Orthorhombic BaPbSr2Hf2S8 from first principles

This crystal was built from BaSrHfS4 (I4mm) by rearranging the Sr and Ba atoms into a pattern of space group Cmmm, then replacing 50% of the Ba by Pb in an ordered pattern.

HSE06: hybrid DFT (our DFT code), gave the structure
r2SCAN: meta-GGA DFT (our DFT code), relaxed for itself
r2SCAN+SOC: meta-GGA DFT (our DFT code), at the HSE06 geometry

Computing times, on virtual CPUs of a shared Intel Xeon server
Method | k-points | One run
HSE06 (our DFT code) | 4×4×4 | 2 min on 4 CPUs
r2SCAN (our DFT code) | 4×4×4 | 3.9 min on 1 CPU
r2SCAN+SOC (our DFT code) | 4×4×4 | 2.9 min on 4 CPUs
HISS (our DFT code) | 3×3×3 | 99 s on 2 CPUs
One run is the wall time to compute the 14-atom cell from scratch, at fixed geometry with those k-points, plus any analysis of its bands, orbitals and charges, which differs between methods. Semilocal runs correct the energies, forces and stresses of HISS (our DFT code) for a coarse k-mesh, and a single run's time leaves them out.

A machine-learned potential finds that this structure, once disturbed, distorts and gains at least 50 meV per atom. The formation energy's elemental references include the S8 molecule.

{"space_group": "Amm2 (No. 38)", "abc_angstrom": [6.945, 6.947, 15.248], "angles": [90, 90, 90], "sites": [["S", "2a", 0, 0, 0.473], ["S", "2b", 0.5, 0, 0.9706], ["S", "2b", 0.5, 0, 0.3072], ["S", "2a", 0, 0, 0.8076], ["S", "8f", 0.2458, 0.2444, 0.1391], ["Sr", "2a", 0, 0, 0.2812], ["Pb", "2b", 0.5, 0, 0.7982], ["Sr", "2a", 0, 0, 0.0003], ["Ba", "2b", 0.5, 0, 0.5036], ["Hf", "2b", 0.5, 0, 0.1469], ["Hf", "2a", 0, 0, 0.6404]]}

At 0 K, the machine-learned potential PET-OMat-S finds it unstable, with imaginary vibration at the zone centre (down to 107i cm⁻¹).

Property | HSE06 | r2SCAN | r2SCAN+SOC
Band gap (eV) | 1.61 | 1.16 | 1.15
Formation energy (eV/atom) | −1.761 | −1.882 | n/a
Volume per atom (Å³) | 26.27 | 26.31 | n/a

In HSE06 the gap is nearly direct in this ordered cell. Local-orbital PBEsol in the program SIESTA disagrees on the band gap, giving 0.63 eV. PBEsol in our DFT code disagrees on the band gap, giving 0.64 eV.